Relaxed structures: Ag2S

In Ag2S, every Ag atom was replaced by Cu or Au. Each began in the structure of Ag2S, and the atoms and the lattice relaxed within its symmetry.

Ag2S (Cmcm), relaxed in PBEsol (our DFT code):
{"group": "Cmcm", "cell": {"a": 4.653, "b": 6.933, "c": 7.211}, "sites": [["Ag", "4b", 0, 0.5, 0], ["Ag", "4c", 0, 0.1069, 0.75], ["S", "4c", 0, 0.2732, 0.25]]}

Ag2S (Cmcm), relaxed in LDA (GPAW):
{"group": "Cmcm", "cell": {"a": 4.646, "b": 6.771, "c": 6.986}, "sites": [["Ag", "4b", 0, 0.5, 0], ["Ag", "4c", 0, 0.1226, 0.75], ["S", "4c", 0, 0.2618, 0.25]]}

Ag2S (Cmcm), relaxed in r2SCAN-L (VASP):
{"group": "Cmcm", "cell": {"a": 4.805, "b": 6.974, "c": 7.367}, "sites": [["Ag", "4a", 0, 0, 0], ["Ag", "4c", 0, 0.3806, 0.75], ["S", "4c", 0, 0.2286, 0.25]]}

Cu2S (Cmcm), relaxed in PBEsol (our DFT code) (doubtful):
{"group": "Cmcm", "cell": {"a": 3.878, "b": 6.892, "c": 6.986}, "sites": [["Cu", "4b", 0, 0.5, 0], ["Cu", "4c", 0, 0.0108, 0.25], ["S", "4c", 0, 0.3159, 0.75]]}

Cu2S (Cmcm), relaxed in LDA (GPAW):
{"group": "Cmcm", "cell": {"a": 3.832, "b": 6.86, "c": 6.879}, "sites": [["Cu", "4a", 0, 0, 0], ["Cu", "4c", 0, 0.4883, 0.25], ["S", "4c", 0, 0.1871, 0.75]]}

Cu2S (Cmcm), relaxed in r2SCAN (GPAW):
{"group": "Cmcm", "cell": {"a": 3.937, "b": 6.968, "c": 7.15}, "sites": [["Cu", "4a", 0, 0, 0], ["Cu", "4c", 0, 0.4956, 0.25], ["S", "4c", 0, 0.177, 0.75]]}

Cu2S (Cmcm), relaxed in HSE06 (our DFT code):
{"group": "Cmcm", "cell": {"a": 4.019, "b": 6.887, "c": 7.442}, "sites": [["Cu", "4b", 0, 0.5, 0], ["Cu", "4c", 0, 0.0001, 0.75], ["S", "4c", 0, 0.3355, 0.25]]}

Au2S (P21/m), unstable to distortion according to a learned potential, relaxed in PBEsol (our DFT code):
{"group": "P2_1/m", "cell": {"a": 4.348, "b": 7.306, "c": 4.366, "beta": 117.11}, "sites": [["Au", "2c", 0, 0, 0.5], ["Au", "2e", 0.4089, 0.25, 0.0979], ["S", "2e", 0.1923, 0.75, 0.3]]}

Au2S (P21/m), unstable to distortion according to a learned potential, relaxed in r2SCAN-L (VASP):
{"group": "P2_1/m", "cell": {"a": 4.392, "b": 7.307, "c": 4.675, "beta": 116.98}, "sites": [["Au", "2b", 0.5, 0, 0], ["Au", "2e", 0.0852, 0.25, 0.3389], ["S", "2e", 0.3506, 0.75, 0.2326]]}
